Monoclinic Ta3NbP4 from first principles

Ta3NbP4 was derived from TaB (Cmcm) by replacing B by P, then replacing 25% of the Ta by Nb in an ordered pattern.

The geometry is from r2SCAN (VASP, 450 eV cutoff) under symmetry constraints. Values from PBEsol (GPAW) and the machine-learned potential PET-OMAD-S follow a separate relaxation.

Computing times, on virtual CPUs of a shared Intel Xeon server
Method | k-points | One run
r2SCAN (VASP) | 9×8×8 | not given
r2SCAN (GPAW) | 9×8×8 | 5.1 min on 8 CPUs
PBEsol (GPAW) | 9×8×8 | 90 s on 8 CPUs
mTASK (VASP) | 9×8×8 | not given
PET-OMAD-S | n/a | under 1 s on 1 CPU
One run is the wall time to compute the 8-atom cell from scratch, at fixed geometry with those k-points, plus any analysis of its bands, orbitals and charges, which differs between methods.

The formation energy's elemental references include orthorhombic P. The density of states is a broadened average over interpolated bands, and can be 20% or more from the value at the Fermi level itself.

The crystal is monoclinic (Cm). Its primitive cell in JSON:
{"lattice_angstrom": [[-1.5966, 4.4538, 0.0], [-3.1947, -0.0006, 4.3383], [3.1947, 0.0006, 4.3383]], "species": ["P", "P", "P", "P", "Nb", "Ta", "Ta", "Ta"], "fractional": [[0.1959, 0.3264, 0.9236], [0.1986, 0.8255, 0.4245], [0.8025, 0.6746, 0.0764], [0.8025, 0.1736, 0.5754], [0.7634, 0.1839, 0.0661], [0.7648, 0.6842, 0.5658], [0.2361, 0.8159, 0.9341], [0.2361, 0.3159, 0.4341]]}

Formation energy (eV/atom): r2SCAN gives −0.678, PBEsol gives −0.758, PET-OMAD-S gives −0.764
Volume per atom (Å³): r2SCAN gives 15.43, PBEsol gives 14.93, PET-OMAD-S gives 14.96
Bulk modulus (GPa): PET-OMAD-S gives 166
Density of states within 0.4 eV of E_F (states/eV per atom): r2SCAN gives 0.44, PBEsol gives 0.48

It has no band gap in r2SCAN, and the states at the Fermi level are mainly Ta d and Nb d.

At 0 K, PET-OMAD-S finds no imaginary vibration in a supercell of 64 atoms.